Relaxed structures: Ti6CSb2

One point defect at a time was put into Ti6CSb2: Sb vacancy; Sb interstitial; N interstitial. The perfect cell has 27 atoms. Its lattice was held, and the atoms relaxed.

A neutral Sb vacancy in Ti6CSb2 (P-62m), 27-atom cell, relaxed in r2SCAN:
{"group": "R3", "cell": {"a": 12.095, "c": 10.324}, "sites": [["C", "9b", 0.0026, 0.3341, 0.9999], ["Sb", "3a", 0, 0, 0.4877], ["Sb", "3a", 0, 0, 0.8477], ["Sb", "9b", 0.0022, 0.6685, 0.5001], ["Ti", "9b", 0.0847, 0.8781, 0.6673], ["Ti", "9b", 0.0897, 0.876, 0.3291], ["Ti", "9b", 0.0908, 0.8749, 0.0033], ["Ti", "9b", 0.1469, 0.4077, 0.5015], ["Ti", "9b", 0.1487, 0.4086, 0.1663], ["Ti", "9b", 0.1507, 0.412, 0.8318]]}

A neutral Sb vacancy in Ti6CSb2 (P-62m), 27-atom cell, relaxed in PBEsol:
{"group": "R3", "cell": {"a": 12.065, "c": 10.108}, "sites": [["C", "9b", 0.0028, 0.3343, 0.9998], ["Sb", "3a", 0, 0, 0.4879], ["Sb", "3a", 0, 0, 0.8488], ["Sb", "9b", 0.002, 0.6687, 0.5], ["Ti", "9b", 0.087, 0.8794, 0.6677], ["Ti", "9b", 0.0921, 0.8775, 0.3293], ["Ti", "9b", 0.0939, 0.8761, 0.0026], ["Ti", "9b", 0.1473, 0.4077, 0.5011], ["Ti", "9b", 0.1491, 0.4091, 0.1667], ["Ti", "9b", 0.1512, 0.4127, 0.8316]]}

A neutral Sb interstitial in Ti6CSb2 (P-62m), 27-atom cell, relaxed in r2SCAN:
28
Lattice="6.983 0 3.4413 -3.4915 6.0474 3.4413 -3.4915 -6.0474 3.4413" pbc="T T T"
Ti -0.785 -1.341 1.612
Ti 1.518 -0.032 1.737
Ti -0.907 1.433 1.858
C 0.196 0.463 3.334
Ti 1.4 -2.562 3.391
Ti -3.076 -0.03 3.37
Ti -2.29 -3.791 3.472
Ti 4.236 0.099 3.514
Ti 1.286 2.345 3.452
Ti -2.068 3.526 3.524
Ti -0.777 -1.22 4.274
Ti 1.612 -0.067 4.859
Ti -0.902 1.451 4.903
Sb 3.575 -2.122 5.059
Sb 3.427 2.14 5.118
Sb -0.118 -3.926 5.201
Sb -3.424 -2.021 5.218
Sb -3.623 1.999 5.206
Sb 0.052 4.02 5.239
Ti 2.55 -4.614 5.352
Ti -5.501 -0.096 5.491
Ti 2.649 4.678 5.799
Sb -0.414 -0.347 6.817
Ti 1.482 -2.29 6.889
C 1.878 -0.066 6.892
Ti 1.28 1.995 6.886
Ti -3.056 0.032 6.972
C 3.291 -5.704 7.051

A neutral Sb interstitial in Ti6CSb2 (P-62m), 27-atom cell, relaxed in PBEsol:
28
Lattice="6.9657 0 3.3693 -3.4828 6.0324 3.3693 -3.4828 -6.0324 3.3693" pbc="T T T"
Ti -0.764 -1.318 1.582
Ti 1.511 -0.035 1.707
Ti -0.92 1.457 1.804
Ti 1.415 -2.569 3.325
Ti -3.052 0.001 3.299
C 0.154 0.463 3.268
Ti -2.302 -3.808 3.405
Ti 4.238 0.119 3.433
Ti 1.257 2.317 3.38
Ti -2.042 3.509 3.456
Ti -0.778 -1.233 4.172
Ti 1.615 -0.083 4.733
Ti -0.915 1.454 4.835
Sb 3.6 -2.104 4.953
Sb 3.405 2.14 5.01
Sb -0.13 -3.909 5.094
Sb -3.404 -2.001 5.104
Sb -3.634 2.01 5.096
Sb 0.063 4.016 5.133
Ti 2.537 -4.586 5.214
Ti -5.483 -0.11 5.401
Ti 2.642 4.656 5.7
Ti 1.492 -2.286 6.735
Sb -0.407 -0.374 6.678
Ti 1.266 1.963 6.734
C 1.873 -0.087 6.751
Ti -3.034 0.045 6.825
C 3.281 -5.68 6.892

A neutral N interstitial in Ti6CSb2 (P-62m), 27-atom cell, relaxed in r2SCAN:
28
Lattice="6.983 0 3.4413 -3.4915 6.0474 3.4413 -3.4915 -6.0474 3.4413" pbc="T T T"
Ti -0.798 -1.382 1.715
Ti 1.523 -0.013 1.713
Ti -0.772 1.313 1.713
Ti -2.206 -3.822 3.421
Ti 1.242 -2.228 3.448
Ti -2.551 -0.039 3.448
Ti 4.385 -0.025 3.442
Ti 1.279 2.216 3.448
Ti -2.215 3.785 3.442
C -0.022 -0.039 3.476
Ti -0.839 -1.454 5.074
Sb -0.005 -4.094 5.151
Sb -3.543 -2.052 5.151
Sb 3.437 -2.005 5.182
Sb -3.455 1.974 5.182
Sb 3.507 1.952 5.157
Sb -0.063 4.013 5.157
Ti 1.512 -0.008 5.282
Ti -0.762 1.305 5.282
Ti 2.656 4.6 5.257
Ti 1.246 -2.323 6.877
C -0.203 -0.352 6.881
Ti -2.634 -0.082 6.877
N 0.517 0.896 6.889
Ti 1.496 2.592 6.899
Ti 1.522 -0.007 8.483
Ti -0.767 1.315 8.483
C 0.005 0.009 10.279

A neutral N interstitial in Ti6CSb2 (P-62m), 27-atom cell, relaxed in PBEsol:
28
Lattice="6.9657 0 3.3693 -3.4828 6.0324 3.3693 -3.4828 -6.0324 3.3693" pbc="T T T"
Ti -0.798 -1.382 1.687
Ti 1.524 -0.012 1.68
Ti -0.772 1.314 1.68
Ti -2.218 -3.841 3.351
Ti 1.232 -2.203 3.379
Ti -2.524 -0.035 3.379
C -0.019 -0.033 3.409
Ti 4.395 -0.028 3.37
Ti 1.267 2.194 3.375
Ti -2.221 3.792 3.37
Sb -0.003 -4.088 5.041
Sb -3.539 -2.046 5.041
Ti -0.843 -1.46 4.971
Sb 3.501 1.944 5.048
Sb -0.066 4.004 5.048
Sb 3.43 -1.999 5.078
Sb -3.446 1.971 5.078
Ti 2.644 4.58 5.138
Ti 1.513 -0.005 5.163
Ti -0.761 1.307 5.163
Ti 1.23 -2.293 6.731
C -0.203 -0.352 6.734
Ti -2.601 -0.082 6.731
N 0.517 0.895 6.743
Ti 1.489 2.578 6.753
Ti 1.52 -0.006 8.312
Ti -0.765 1.314 8.312
C 0.001 0.002 10.064
